Computed properties of CsIn4Br5 (I4/m)

CsIn4Br5 was modelled from RbIn4I5 (I4/m) by replacing Rb by Cs, then replacing I by Br.

The geometry is from r2SCAN (our DFT code, 500 eV cutoff) under symmetry constraints. Single-point runs followed with the hybrid HSE06 (VASP). Values from PBEsol (our DFT code) follow a separate relaxation.

Computing times, on virtual CPUs of a shared AMD EPYC server
Method | k-points | One run
r2SCAN (our DFT code) | 4×4×4 | 41 s on 1 CPU
PBEsol (our DFT code) | 4×4×4 | 21 s on 1 CPU
LAK (VASP) | 4×4×4 | not given
HSE06 (VASP) | 2×2×2 | not given
HISS+SOC (our DFT code) | 2×2×2 | 93 s on 2 CPUs
One run is the wall time to compute the 10-atom cell from scratch, at fixed geometry with those k-points, plus any analysis of its bands, orbitals and charges, which differs between methods.

The formation energy's elemental references include the Br2 molecule.

The crystal is tetragonal (I4/m). Its primitive cell in fractional coordinates:
a, b, c = 8.314, 8.314, 8.314 Å; α, β, γ = 99.68°, 99.68°, 131.58°
Cs 0 0 0
In 0.1969 0.4031 0.6
In 0.8031 0.5969 0.4
In 0.5969 0.1969 0.7938
In 0.4031 0.8031 0.2062
Br 0.5 0.5 0
Br 0.0927 0.6739 0.7666
Br 0.9073 0.3261 0.2334
Br 0.3261 0.0927 0.4189
Br 0.6739 0.9073 0.5811

At 0 K, r2SCAN finds it unstable, with imaginary vibration at the zone centre (down to 28i cm⁻¹).

Property | Method and value
Band gap (eV) | r2SCAN gives 2.27, HSE06 gives 2.69, PBEsol gives 1.70
Formation energy (eV/atom) | r2SCAN gives −1.056, PBEsol gives −0.912
Volume per atom (Å³) | r2SCAN gives 39.21, PBEsol gives 36.66
Harmonic-mean electron mass (m_e) | r2SCAN gives 0.603, PBEsol gives 0.511
Harmonic-mean hole mass (m_e) | r2SCAN gives 0.68, PBEsol gives 0.58
Long-wavelength refractive index | r2SCAN gives 2.13, PBEsol gives 2.33

In r2SCAN the gap is direct; the valence edge is mainly Br p and In s; the conduction edge is mainly In p.